Relaxed structures: Rb2AgSbCl6

Biaxial strain was applied to Rb2AgSbCl6 in the (111) plane. Positive strain is tensile. Indices refer to the conventional cell of the ordered crystal (Fm-3m). The atoms and the rest of the lattice relaxed, so that the only stress is the imposed one.

Rb2AgSbCl6 (Fm-3m), unstable to distortion according to a learned potential, relaxed in r2SCAN (VASP):
{"group": "Fm-3m", "cell": {"a": 10.61}, "sites": [["Ag", "4b", 0, 0, 0.5], ["Cl", "24e", 0, 0, 0.2486], ["Rb", "8c", 0.25, 0.25, 0.25], ["Sb", "4a", 0, 0, 0]]}

Rb2AgSbCl6 (Fm-3m), unstable to distortion according to a learned potential, relaxed in LDA (VASP):
{"group": "Fm-3m", "cell": {"a": 10.332}, "sites": [["Ag", "4b", 0, 0, 0.5], ["Cl", "24e", 0, 0, 0.2521], ["Rb", "8c", 0.25, 0.25, 0.25], ["Sb", "4a", 0, 0, 0]]}

Rb2AgSbCl6 (Fm-3m), -2.4% biaxial strain in the (111) plane, relaxed in r2SCAN (VASP):
{"group": "R-3m", "cell": {"a": 7.323, "c": 18.935}, "sites": [["Ag", "3b", 0, 0, 0.5], ["Cl", "18h", 0.0006, 0.5003, 0.2512], ["Rb", "6c", 0, 0, 0.248], ["Sb", "3a", 0, 0, 0]]}

Rb2AgSbCl6 (Fm-3m), -2.4% biaxial strain in the (111) plane, relaxed in PBEsol (GPAW):
{"group": "R-3m", "cell": {"a": 7.247, "c": 18.774}, "sites": [["Ag", "3b", 0, 0, 0.5], ["Cl", "18h", 0.0025, 0.5013, 0.2507], ["Rb", "6c", 0, 0, 0.2476], ["Sb", "3a", 0, 0, 0]]}

Rb2AgSbCl6 (Fm-3m), -2.4% biaxial strain in the (111) plane, relaxed in LDA (VASP):
{"group": "R-3m", "cell": {"a": 7.13, "c": 18.526}, "sites": [["Ag", "3b", 0, 0, 0.5], ["Cl", "18h", 0.0043, 0.5022, 0.2498], ["Rb", "6c", 0, 0, 0.246], ["Sb", "3a", 0, 0, 0]]}

Rb2AgSbCl6 (Fm-3m), -1.2% biaxial strain in the (111) plane, relaxed in r2SCAN (VASP):
{"group": "R-3m", "cell": {"a": 7.413, "c": 18.653}, "sites": [["Ag", "3b", 0, 0, 0.5], ["Cl", "18h", 0.0006, 0.5003, 0.7491], ["Rb", "6c", 0, 0, 0.2491], ["Sb", "3a", 0, 0, 0]]}

Rb2AgSbCl6 (Fm-3m), -1.2% biaxial strain in the (111) plane, relaxed in PBEsol (GPAW):
{"group": "R-3m", "cell": {"a": 7.336, "c": 18.478}, "sites": [["Ag", "3b", 0, 0, 0.5], ["Cl", "18h", 0.0015, 0.5007, 0.2503], ["Rb", "6c", 0, 0, 0.2489], ["Sb", "3a", 0, 0, 0]]}

Rb2AgSbCl6 (Fm-3m), -1.2% biaxial strain in the (111) plane, relaxed in LDA (VASP):
{"group": "R-3m", "cell": {"a": 7.218, "c": 18.207}, "sites": [["Ag", "3b", 0, 0, 0.5], ["Cl", "18h", 0.0037, 0.5019, 0.2496], ["Rb", "6c", 0, 0, 0.2484], ["Sb", "3a", 0, 0, 0]]}

Rb2AgSbCl6 (Fm-3m), +1.2% biaxial strain in the (111) plane, relaxed in r2SCAN (VASP):
{"group": "R-3m", "cell": {"a": 7.593, "c": 18.112}, "sites": [["Ag", "3b", 0, 0, 0.5], ["Cl", "18h", 0.0034, 0.5017, 0.75], ["Rb", "6c", 0, 0, 0.2507], ["Sb", "3a", 0, 0, 0]]}

Rb2AgSbCl6 (Fm-3m), +1.2% biaxial strain in the (111) plane, relaxed in PBEsol (GPAW):
{"group": "R-3m", "cell": {"a": 7.514, "c": 17.906}, "sites": [["Ag", "3b", 0, 0, 0.5], ["Cl", "18h", 0.0011, 0.5006, 0.7505], ["Rb", "6c", 0, 0, 0.2509], ["Sb", "3a", 0, 0, 0]]}

Rb2AgSbCl6 (Fm-3m), +1.2% biaxial strain in the (111) plane, relaxed in LDA (VASP):
{"group": "R-3m", "cell": {"a": 7.393, "c": 17.598}, "sites": [["Ag", "3b", 0, 0, 0.5], ["Cl", "18h", 0.0018, 0.5009, 0.2489], ["Rb", "6c", 0, 0, 0.2513], ["Sb", "3a", 0, 0, 0]]}

Rb2AgSbCl6 (Fm-3m), +2.4% biaxial strain in the (111) plane, relaxed in r2SCAN (VASP):
{"group": "R-3m", "cell": {"a": 7.683, "c": 17.857}, "sites": [["Ag", "3b", 0, 0, 0.5], ["Cl", "18h", 0.0049, 0.5025, 0.7504], ["Rb", "6c", 0, 0, 0.2514], ["Sb", "3a", 0, 0, 0]]}

Rb2AgSbCl6 (Fm-3m), +2.4% biaxial strain in the (111) plane, relaxed in PBEsol (GPAW):
{"group": "R-3m", "cell": {"a": 7.603, "c": 17.634}, "sites": [["Ag", "3b", 0, 0, 0.5], ["Cl", "18h", 0.0026, 0.5013, 0.751], ["Rb", "6c", 0, 0, 0.2517], ["Sb", "3a", 0, 0, 0]]}

Rb2AgSbCl6 (Fm-3m), +2.4% biaxial strain in the (111) plane, relaxed in LDA (VASP):
{"group": "R-3m", "cell": {"a": 7.481, "c": 17.307}, "sites": [["Ag", "3b", 0, 0, 0.5], ["Cl", "18h", 0.0005, 0.5003, 0.2484], ["Rb", "6c", 0, 0, 0.2524], ["Sb", "3a", 0, 0, 0]]}

Rb2AgSbCl6 (Fm-3m), +2.4% biaxial strain in the (111) plane, other dimensions held, relaxed in r2SCAN (VASP):
{"group": "R-3m", "cell": {"a": 7.683, "c": 18.379}, "sites": [["Ag", "3b", 0, 0, 0.5], ["Cl", "18h", 0.0052, 0.5026, 0.7496], ["Rb", "6c", 0, 0, 0.2502], ["Sb", "3a", 0, 0, 0]]}

Rb2AgSbCl6 (Fm-3m), +2.4% biaxial strain in the (111) plane, other dimensions held, relaxed in PBEsol (GPAW):
{"group": "R-3m", "cell": {"a": 7.603, "c": 18.187}, "sites": [["Ag", "3b", 0, 0, 0.5], ["Cl", "18h", 0.0028, 0.5014, 0.7501], ["Rb", "6c", 0, 0, 0.2504], ["Sb", "3a", 0, 0, 0]]}

Rb2AgSbCl6 (Fm-3m), +2.4% biaxial strain in the (111) plane, other dimensions held, relaxed in LDA (VASP):
{"group": "R-3m", "cell": {"a": 7.481, "c": 17.894}, "sites": [["Ag", "3b", 0, 0, 0.5], ["Cl", "18h", 0.0005, 0.5003, 0.2493], ["Rb", "6c", 0, 0, 0.2509], ["Sb", "3a", 0, 0, 0]]}
